Computed properties of InAl11 (Amm2)

This crystal was modelled from GaAl11 (Amm2; itself made from Al by substitution) by replacing Ga by In.

Method
PBEsol: plane-wave DFT (GPAW), gave the structure
PET-OMat-S: machine-learned potential, relaxed for itself

Computing times, on virtual CPUs of a shared server
Method | k-points | One run
PBEsol (GPAW) | 11×11×4 | 9.4 min on 8 CPUs
r2SCAN (VASP) | 11×11×4 | not given
PET-OMat-S | n/a | under 1 s on 1 CPU
One run is the wall time to compute the 12-atom cell from scratch, at fixed geometry with those k-points, plus any analysis of its bands, orbitals and charges, which differs between methods.

The density of states is a broadened average over interpolated bands, and can be 20% or more from the value at the Fermi level itself. The k-mesh alone can make changes of about 3% in the density of states, so its trend here is hardly resolved.

Structure
Orthorhombic, Amm2 (No. 38), with a = 9.519 Å, b = 2.894 Å, c = 14.882 Å
Al 4c (0.251, 0, 0.9996), 2a (0, 0, 0.1064), 2b (1/2, 0, 0.5549), 4c (0.255, 0, 0.6644), 2b (1/2, 0, 0.2209), 4c (0.263, 0, 0.3349), 2a (0, 0, 0.4503), 2b (1/2, 0, 0.8906)
In 2a (0, 0, 0.7793)

Properties
Property | Method and value
Formation energy (eV/atom) | PBEsol gives 0.050, PET-OMat-S gives 0.070
Volume per atom (Å³) | PBEsol gives 17.08, PET-OMat-S gives 17.48
Bulk modulus (GPa) | PET-OMat-S gives 67
Density of states within 0.4 eV of E_F (states/eV per atom) | PBEsol gives 0.40

It has no band gap in PBEsol, and the states at the Fermi level are mainly Al p and Al s.

Stability
At 0 K, PET-OMat-S finds no imaginary vibration in a supercell of 48 atoms. In PBEsol it is unstable against its elements.